Relaxed structures: InGa3N4

Biaxial strain was applied to InGa3N4 in the (100) plane. Positive strain is tensile. Indices refer to the conventional cell of the ordered crystal (Cm). On the hexagonal axes of the simpler crystal in which Ga and In aren't told apart, (100) is of the type {0001}. The atoms and the rest of the lattice relaxed, so that the only stress is the imposed one.

InGa3N4 (Cm), relaxed in PBE (VASP):
{"group": "Cm", "cell": {"a": 12.201, "b": 3.304, "c": 5.744, "beta": 117.81}, "sites": [["Ga", "2a", 0.0036, 0.5, 0.8377], ["Ga", "2a", 0.2517, 0, 0.9154], ["Ga", "2a", 0.4957, 0.5, 0.3279], ["In", "2a", 0.2498, 0.5, 0.4191], ["N", "2a", 0.0506, 0.5, 0.2196], ["N", "2a", 0.0633, 0, 0.7268], ["N", "2a", 0.3124, 0.5, 0.1276], ["N", "2a", 0.3229, 0, 0.6758]]}

InGa3N4 (Cm), -1% biaxial strain in the (100) plane, relaxed in PBE (VASP):
{"group": "Cm", "cell": {"a": 12.223, "b": 3.271, "c": 5.687, "beta": 117.44}, "sites": [["Ga", "2a", 0.0033, 0.5, 0.8367], ["Ga", "2a", 0.2516, 0, 0.9154], ["Ga", "2a", 0.4951, 0.5, 0.3279], ["In", "2a", 0.2483, 0.5, 0.4179], ["N", "2a", 0.0507, 0.5, 0.2197], ["N", "2a", 0.0642, 0, 0.7275], ["N", "2a", 0.313, 0.5, 0.1286], ["N", "2a", 0.3238, 0, 0.6763]]}

InGa3N4 (Cm), -0.5% biaxial strain in the (100) plane, relaxed in PBE (VASP):
{"group": "Cm", "cell": {"a": 12.212, "b": 3.287, "c": 5.715, "beta": 117.62}, "sites": [["Ga", "2a", 0.0034, 0.5, 0.8372], ["Ga", "2a", 0.2516, 0, 0.9154], ["Ga", "2a", 0.4954, 0.5, 0.3279], ["In", "2a", 0.2491, 0.5, 0.4185], ["N", "2a", 0.0507, 0.5, 0.2197], ["N", "2a", 0.0637, 0, 0.7271], ["N", "2a", 0.3127, 0.5, 0.1281], ["N", "2a", 0.3233, 0, 0.676]]}

InGa3N4 (Cm), +0.5% biaxial strain in the (100) plane, relaxed in PBE (VASP):
{"group": "Cm", "cell": {"a": 12.19, "b": 3.32, "c": 5.773, "beta": 117.99}, "sites": [["Ga", "2a", 0.0038, 0.5, 0.8382], ["Ga", "2a", 0.2518, 0, 0.9154], ["Ga", "2a", 0.496, 0.5, 0.3279], ["In", "2a", 0.2505, 0.5, 0.4197], ["N", "2a", 0.0506, 0.5, 0.2196], ["N", "2a", 0.0629, 0, 0.7266], ["N", "2a", 0.3121, 0.5, 0.1272], ["N", "2a", 0.3224, 0, 0.6754]]}

InGa3N4 (Cm), +1% biaxial strain in the (100) plane, relaxed in PBE (VASP):
{"group": "Cm", "cell": {"a": 12.179, "b": 3.337, "c": 5.801, "beta": 118.17}, "sites": [["Ga", "2a", 0.0039, 0.5, 0.8387], ["Ga", "2a", 0.2518, 0, 0.9154], ["Ga", "2a", 0.4963, 0.5, 0.3279], ["In", "2a", 0.2512, 0.5, 0.4203], ["N", "2a", 0.0505, 0.5, 0.2196], ["N", "2a", 0.0625, 0, 0.7263], ["N", "2a", 0.3118, 0.5, 0.1267], ["N", "2a", 0.322, 0, 0.6751]]}

InGa3N4 (Cm), +1% biaxial strain in the (100) plane, other dimensions held, relaxed in PBE (VASP):
{"group": "Cm", "cell": {"a": 12.227, "b": 3.337, "c": 5.801, "beta": 118.04}, "sites": [["Ga", "2a", 0.0037, 0.5, 0.8383], ["Ga", "2a", 0.2518, 0, 0.9155], ["Ga", "2a", 0.4961, 0.5, 0.3277], ["In", "2a", 0.2508, 0.5, 0.4199], ["N", "2a", 0.0506, 0.5, 0.2196], ["N", "2a", 0.0628, 0, 0.7266], ["N", "2a", 0.312, 0.5, 0.1272], ["N", "2a", 0.3222, 0, 0.6752]]}
